Computed properties of Mg8Ta3NbO18 (P3)

Mg8Ta3NbO18 was modelled from Mg4Ta2O9 (P-3c1) by replacing 25% of the Ta by Nb in an ordered pattern.

How was it computed?
The geometry is from HSE06 (VASP, 520 eV cutoff) under symmetry constraints. Values from r2SCAN (VASP) and the machine-learned potential MACE-MPA-0 follow a separate relaxation.

Computing times, on virtual CPUs of a shared AMD EPYC server
Method | k-points | One run
HSE06 (VASP) | 3×3×1 | 15 min on 16 CPUs
r2SCAN (VASP) | 5×5×2 | 3.5 min on 6 CPUs
MACE-MPA-0 | n/a | 1 s on 1 CPU
One run is the wall time to compute the 30-atom cell from scratch, at fixed geometry with those k-points, plus any analysis of its bands, orbitals and charges, which differs between methods. Semilocal runs correct the energies, forces and stresses of HSE06 (VASP) for a coarse k-mesh, and a single run's time leaves them out.

The HSE06 k-mesh is coarse, which can put its gap about 0.1 eV off.

Where are the atoms?
Trigonal, P3 (No. 143), with a = 5.152 Å, c = 14.017 Å
O 3d (0.0003, 0.2879, 0.2499), 3d (0.2878, 0.2875, 0.7503), 3d (0.0288, 0.3463, 0.9156), 3d (0.3451, 0.3162, 0.0851), 3d (0.3465, 0.0286, 0.5850), 3d (0.3174, 0.3461, 0.4151)
Mg 1b (1/3, 2/3, 0.0160), 1c (2/3, 1/3, 0.9836), 1c (2/3, 1/3, 0.4833), 1b (1/3, 2/3, 0.5155), 1b (1/3, 2/3, 0.3093), 1c (2/3, 1/3, 0.6904), 1c (2/3, 1/3, 0.1922), 1b (1/3, 2/3, 0.8092)
Nb 1a (0, 0, 0.1416)
Ta 1a (0, 0, 0.8571), 1a (0, 0, 0.3563), 1a (0, 0, 0.6426)

Mg has 6 O at 2.02 to 2.20 Å; Ta has 6 O at 1.90 to 2.12 Å; Nb has 6 O at 1.88 to 2.12 Å.

What does the calculation predict?
Method | Band gap (eV) | Formation energy (eV/atom) | Volume per atom (Å³) | Harmonic-mean electron mass (m_e)
HSE06 | 5.69 | −2.953 | 10.74 | n/a
r2SCAN | 4.45 | −3.123 | 10.74 | 2.030
MACE-MPA-0 | n/a | −2.956 | 11.21 | n/a

In HSE06 the gap is direct; the valence edge is mainly O p; the conduction edge is mainly Nb d and Ta d.